Relaxed structures: Mo

Superlattices of Mo and Ta were built with (001) interfaces. Each has n planes of Mo and then n of Ta, and n was varied. Each stands free: its atoms and lattice relaxed, so the two kinds of layer share one in-plane lattice. The two pure crystals are given unstrained, in the same structure.

TaMo (Pm-3m), 1 + 1 superlattice, relaxed in r2SCAN (our DFT code):
{"group": "Pm-3m", "cell": {"a": 3.215}, "sites": [["Mo", "1b", 0.5, 0.5, 0.5], ["Ta", "1a", 0, 0, 0]]}

TaMo (P4/nmm), 2 + 2 superlattice, relaxed in PBE (VASP):
{"group": "P4/nmm", "origin": 2, "cell": {"a": 3.215, "c": 6.542}, "sites": [["Mo", "2c", 0.25, 0.25, 0.8819], ["Ta", "2c", 0.25, 0.25, 0.3677]]}

TaMo (P4/nmm), 2 + 2 superlattice, relaxed in r2SCAN (our DFT code):
{"group": "P4/nmm", "origin": 2, "cell": {"a": 3.2, "c": 6.522}, "sites": [["Mo", "2c", 0.25, 0.25, 0.8823], ["Ta", "2c", 0.25, 0.25, 0.3674]]}

TaMo (P4/mmm), 3 + 3 superlattice, relaxed in PBE (VASP):
{"group": "P4/mmm", "cell": {"a": 3.22, "c": 9.796}, "sites": [["Mo", "1a", 0, 0, 0], ["Mo", "2h", 0.5, 0.5, 0.1591], ["Ta", "1d", 0.5, 0.5, 0.5], ["Ta", "2g", 0, 0, 0.3231]]}

TaMo (P4/mmm), 3 + 3 superlattice, relaxed in r2SCAN (our DFT code):
{"group": "P4/mmm", "cell": {"a": 3.205, "c": 9.767}, "sites": [["Mo", "1a", 0, 0, 0], ["Mo", "2h", 0.5, 0.5, 0.1591], ["Ta", "1d", 0.5, 0.5, 0.5], ["Ta", "2g", 0, 0, 0.3227]]}

TaMo (P4/nmm), 4 + 4 superlattice, relaxed in PBEsol (our DFT code):
{"group": "P4/nmm", "origin": 2, "cell": {"a": 3.182, "c": 12.964}, "sites": [["Mo", "2c", 0.25, 0.25, 0.0608], ["Mo", "2c", 0.25, 0.25, 0.822], ["Ta", "2c", 0.25, 0.25, 0.3029], ["Ta", "2c", 0.25, 0.25, 0.5651]]}

TaMo (P4/nmm), 4 + 4 superlattice, relaxed in PBE (VASP):
{"group": "P4/nmm", "origin": 2, "cell": {"a": 3.215, "c": 13.126}, "sites": [["Mo", "2c", 0.25, 0.25, 0.0608], ["Mo", "2c", 0.25, 0.25, 0.8223], ["Ta", "2c", 0.25, 0.25, 0.3025], ["Ta", "2c", 0.25, 0.25, 0.5652]]}

TaMo (P4/nmm), 4 + 4 superlattice, relaxed in r2SCAN (our DFT code):
{"group": "P4/nmm", "origin": 2, "cell": {"a": 3.202, "c": 13.079}, "sites": [["Mo", "2c", 0.25, 0.25, 0.061], ["Mo", "2c", 0.25, 0.25, 0.8223], ["Ta", "2c", 0.25, 0.25, 0.3024], ["Ta", "2c", 0.25, 0.25, 0.5653]]}
